Hexagonal W3VSe8 from first principles

The starting structure is a calculated one, made by putting other elements into a structure from the Materials Project or the Crystallography Open Database and relaxing it with the learned potential PET-OMat.

Structure relaxed by rev-vdW-DF2 in the program VASP. Also run on that structure: MS0 (VASP).

Computing times, on virtual CPUs of a shared Intel Xeon server
Method | k-points | One run
rev-vdW-DF2 (VASP) | 11×11×1 | not given
r2SCAN+D3(BJ) (GPAW) | 11×11×1 | 6.6 min on 4 CPUs
MS0 (VASP) | 11×11×1 | not given
HSE06+D3(BJ) (VASP) | 6×6×1 | not given
PBEsol+DMFT (w2dynamics) | 12×12×2 | not given
One run is the wall time to compute the 12-atom cell from scratch, at fixed geometry with those k-points, plus any analysis of its bands, orbitals and charges, which differs between methods. DMFT's k-points and times are for primitive cells, which can have fewer atoms, and one run covers its bands and all the iterations of its loop.

Spin-orbit coupling is left out of the properties listed below, though the crystal holds W. MS0 is the first meta-GGA “made simple”. MS0 typically makes a semiconductor's gap 0.6 eV too narrow. The density of states is a broadened average over interpolated bands, and can be 20% or more from the value at the Fermi level itself. The spins were started parallel, and another order may lie lower. The k-mesh alone can make changes of about 3% in the density of states, so its trend here is hardly resolved.

Property | Method and value
Band gap (eV) | rev-vdW-DF2 gives 0.00, MS0 gives 0.10
Formation energy (eV/atom) | rev-vdW-DF2 gives −0.589
Spin moment per atom (μB) | rev-vdW-DF2 gives 0.07, MS0 gives 0.08
Volume per atom (Å³) | rev-vdW-DF2 gives 20.60
Density of states within 0.4 eV of E_F (states/eV per atom) | rev-vdW-DF2 gives 0.21

It has no band gap in rev-vdW-DF2, and the states at the Fermi level are mainly V d and W d. Dynamical mean-field theory (PBEsol+DMFT in w2dynamics; U = 4.9 eV and J = 0.64 eV on V d; a static U of 3 eV on Se p) describes the paramagnet at 600 K. Such results depend on U and J, and some true Mott insulators stay metals. The paramagnet is a metal whose quasiparticles are damped, so its mass enhancement is rough. It has a mass enhancement of 1.5 and no large unscreened d moment.

The crystal is hexagonal, P-6m2 (No. 187), with a = 3.311 Å, c = 26.042 Å. Its sites are V 1e (2/3, 1/3, 0); Se 2i (2/3, 1/3, 0.4354), 2g (0, 0, 0.0613), 2h (1/3, 2/3, 0.1807), 2h (1/3, 2/3, 0.3099); W 1b (0, 0, 1/2), 2g (0, 0, 0.2453).